Relaxed structures: KInSbH

In KInSbH, a fraction x of the K atoms was replaced by Rb. Every composition used one cell of 16 atoms with 4 of these sites, and the atoms and the lattice relaxed.

KInSbH (R3m), relaxed in PBEsol (GPAW):
{"group": "R3m", "cell": {"a": 4.519, "c": 19.035}, "sites": [["H", "3a", 0, 0, 0.3847], ["In", "3a", 0, 0, 0.4804], ["K", "3a", 0, 0, 0.0005], ["Sb", "3a", 0, 0, 0.2024]]}

RbK3In4Sb4H4 (R3m), relaxed in PBEsol (GPAW):
{"group": "R3m", "cell": {"a": 9.058, "c": 19.194}, "sites": [["H", "3a", 0, 0, 0.6169], ["H", "9b", 0.1706, 0.3412, 0.947], ["In", "3a", 0, 0, 0.522], ["In", "9b", 0.1677, 0.3353, 0.852], ["K", "9b", 0.0011, 0.5006, 0.9996], ["Rb", "3a", 0, 0, 0.0005], ["Sb", "3a", 0, 0, 0.7988], ["Sb", "9b", 0.1685, 0.337, 0.1315]]}

RbK3In4Sb4H4 (R3m), relaxed in r2SCAN (VASP):
{"group": "R3m", "cell": {"a": 9.155, "c": 19.629}, "sites": [["H", "3a", 0, 0, 0.6144], ["H", "9b", 0.1709, 0.3418, 0.9448], ["In", "3a", 0, 0, 0.5216], ["In", "9b", 0.1677, 0.3355, 0.8519], ["K", "9b", 0.0012, 0.5006, 0.0006], ["Rb", "3a", 0, 0, 0.0011], ["Sb", "3a", 0, 0, 0.8004], ["Sb", "9b", 0.1684, 0.3367, 0.133]]}

RbKIn2Sb2H2 (Pm), relaxed in HSE06 (VASP):
{"group": "Pm", "cell": {"a": 7.133, "b": 4.586, "c": 7.942, "beta": 111.72}, "sites": [["H", "1a", 0.8362, 0, 0.6039], ["H", "1b", 0.8287, 0.5, 0.1175], ["In", "1a", 0.5608, 0, 0.5182], ["In", "1b", 0.5532, 0.5, 0.0199], ["K", "1b", 0.0038, 0.5, 0.5001], ["Rb", "1a", 0.0043, 0, 0.002], ["Sb", "1a", 0.4043, 0, 0.7988], ["Sb", "1b", 0.4014, 0.5, 0.3037]]}

RbKIn2Sb2H2 (Pm), relaxed in PBEsol (GPAW):
{"group": "Pm", "cell": {"a": 6.956, "b": 4.54, "c": 7.862, "beta": 112.08}, "sites": [["H", "1a", 0.8454, 0, 0.6069], ["H", "1b", 0.8361, 0.5, 0.12], ["In", "1a", 0.5626, 0, 0.5188], ["In", "1b", 0.5532, 0.5, 0.0199], ["K", "1b", 0.9997, 0.5, 0.4989], ["Rb", "1a", 0.002, 0, 0.0012], ["Sb", "1a", 0.3979, 0, 0.7961], ["Sb", "1b", 0.3957, 0.5, 0.3024]]}

RbKIn2Sb2H2 (Pm), relaxed in r2SCAN (VASP):
{"group": "Pm", "cell": {"a": 7.106, "b": 4.588, "c": 7.947, "beta": 111.82}, "sites": [["H", "1a", 0.8383, 0, 0.6039], ["H", "1b", 0.8299, 0.5, 0.1186], ["In", "1a", 0.5618, 0, 0.5184], ["In", "1b", 0.5534, 0.5, 0.0201], ["K", "1b", 0.0028, 0.5, 0.4999], ["Rb", "1a", 0.0036, 0, 0.0016], ["Sb", "1a", 0.4029, 0, 0.798], ["Sb", "1b", 0.4, 0.5, 0.3036]]}

Rb3KIn4Sb4H4 (R3m), relaxed in PBEsol (GPAW):
{"group": "R3m", "cell": {"a": 9.101, "c": 19.484}, "sites": [["H", "3a", 0, 0, 0.6106], ["H", "9b", 0.0084, 0.5042, 0.6134], ["In", "3a", 0, 0, 0.517], ["In", "9b", 0.0022, 0.5011, 0.5199], ["K", "3a", 0, 0, 0.0002], ["Rb", "9b", 0.1668, 0.3336, 0.3341], ["Sb", "3a", 0, 0, 0.7988], ["Sb", "9b", 0.0033, 0.5017, 0.7998]]}

Rb3KIn4Sb4H4 (R3m), relaxed in r2SCAN (VASP):
{"group": "R3m", "cell": {"a": 9.198, "c": 19.948}, "sites": [["H", "3a", 0, 0, 0.1086], ["H", "9b", 0.009, 0.5045, 0.1112], ["In", "3a", 0, 0, 0.0172], ["In", "9b", 0.0024, 0.5012, 0.0197], ["K", "3a", 0, 0, 0.5013], ["Rb", "9b", 0.1668, 0.3335, 0.8347], ["Sb", "3a", 0, 0, 0.3002], ["Sb", "9b", 0.0031, 0.5016, 0.3014]]}

RbInSbH (R3m), relaxed in HSE06 (VASP):
{"group": "R3m", "cell": {"a": 4.607, "c": 20.182}, "sites": [["H", "3a", 0, 0, 0.3907], ["In", "3a", 0, 0, 0.4812], ["Rb", "3a", 0, 0, 0.9981], ["Sb", "3a", 0, 0, 0.1978]]}

RbInSbH (R3m), relaxed in PBEsol (GPAW):
{"group": "R3m", "cell": {"a": 4.561, "c": 19.634}, "sites": [["H", "3a", 0, 0, 0.3881], ["In", "3a", 0, 0, 0.481], ["Rb", "3a", 0, 0, 0.999], ["Sb", "3a", 0, 0, 0.1998]]}

RbInSbH (R3m), relaxed in r2SCAN (VASP):
{"group": "R3m", "cell": {"a": 4.61, "c": 20.101}, "sites": [["H", "3a", 0, 0, 0.3903], ["In", "3a", 0, 0, 0.481], ["Rb", "3a", 0, 0, 0.9983], ["Sb", "3a", 0, 0, 0.1983]]}
